Hexagonal RbNiF3 from first principles

The starting structure is Materials Project mp-556488.

VASP relaxed the atoms and the lattice in PBE+U, with PBE PAW potentials (F, Ni_pv, Rb_sv), a 520 eV cutoff, Gaussian smearing of 0.05 eV, U = 6.2 eV on Ni d and 5×5×2 k-points along the computed cell's own vectors. r2SCAN was run once at that geometry, with no U, from the same starting spins. The spins are collinear and spin–orbit coupling is left out, so no moment has an orbital part. An atom's moment is the part within a sphere round it, so the atoms' moments needn't add up to the cell's. In a test, such moments on V to Ni lay typically 0.2 to 0.4 μB from measured ordered moments. In a test, a search of spin orders like the one below ended with antiparallel spins for three in four known antiferromagnets, and with parallel ones for seven in eight ferromagnets.

Computing times, on virtual CPUs of a shared Intel Xeon server
Method | k-points | Work | Runs | Total CPU time
PBE+U (VASP) | 5×5×2 | 1 cell of 30 atoms, relaxed | 6 | 5.7 h
r2SCAN (VASP) | 5×5×2 | 1 cell of 30 atoms, fixed geometry | 1 | 2.7 h
A total includes any relaxation, mostly from another method's geometry, and further runs for band edges, spin states, other properties or references, whose cells and meshes can differ.

The PBE+U formation energy is against the pure elements, each relaxed by the same method but with no U on Ni. It includes the fitted corrections of Wang et al. (2021) that the Materials Project uses: −0.462 eV for each F and −2.541 eV for each Ni. In a test on known compounds, such values lay typically 0.05 eV per atom from measured enthalpies, and over 0.18 in one case of ten. It doesn't show whether the crystal is stable against other compounds.

The crystal is hexagonal (P63/mmc). Its 30-atom cell in extended XYZ format, in Å:
30
Lattice="5.9241 0 0 -2.9621 5.1305 0 0 0 14.4879" pbc="T T T"
F 0 1.702 13.333
F 1.488 4.28 13.333
F -1.488 4.28 13.333
F 4.451 0.851 6.089
F 1.474 0.851 1.155
F 2.962 3.429 6.089
F 1.474 0.851 6.089
F 0 1.702 8.399
F -1.488 4.28 8.399
F 4.451 0.851 1.155
F 2.962 3.429 1.155
F 1.488 4.28 8.399
F -1.32 2.658 10.866
F 2.962 0.186 3.622
F 1.642 2.472 3.622
F 1.32 2.658 10.866
F 0 4.944 10.866
F 4.282 2.472 3.622
Ni 2.962 1.71 2.245
Ni 0 3.42 9.489
Ni 0 3.42 12.243
Ni 2.962 1.71 4.999
Ni 0 0 0
Ni 0 0 7.244
Rb 2.962 1.71 13.12
Rb 0 3.42 5.876
Rb 0 3.42 1.368
Rb 2.962 1.71 8.612
Rb 0 0 3.622
Rb 0 0 10.866

Spin moments in μB, in the same order of atoms:
PBE+U: 0.00 0.00 0.00 0.00 0.00 0.00 0.00 0.00 0.00 0.00 0.00 0.00 0.00 0.00 0.00 0.00 0.00 0.00 1.83 −1.83 1.83 −1.83 −1.83 1.83 0.00 0.00 0.00 0.00 0.00 0.00
r2SCAN: 0.00 0.00 0.00 0.00 0.00 0.00 0.00 0.00 0.00 0.00 0.00 0.00 0.00 0.00 0.00 0.00 0.00 0.00 1.74 −1.74 1.74 −1.74 −1.73 1.73 0.00 0.00 0.00 0.00 0.00 0.00

Property | Method and value
Net spin moment of the 30-atom cell | PBE+U gives 0.00 μB, r2SCAN gives 0.00 μB
Formation energy | PBE+U gives −2.646 eV/atom
Volume | PBE+U gives 14.68 Å³ per atom

In PBE+U the state given has antiparallel spins that cancel, and a gap at the computed k-points. Its spins started with sizes of 3 μB on Ni. The crystal was first relaxed from a start with parallel spins, and two other patterns of signs were then tried at that geometry. The lower lay 26 meV per atom of Ni below the first state, so it was relaxed in its turn and is the one given. The first had parallel spins, with a net moment of 12.00 μB for this cell. An order that wasn't tried may lie lower. The relaxation kept the symmetry of the atoms and their starting spins. Any distortions of under 0.02 Å were then averaged out.

The measured lattice constant a is 5.84 Å (Crystallography Open Database entry 1526766, 2000; one of 2 reports), while PBE+U gives 5.924 Å. The measured lattice constant c is 14.308 Å (Crystallography Open Database entry 1526766, 2000; one of 2 reports), while PBE+U gives 14.488 Å.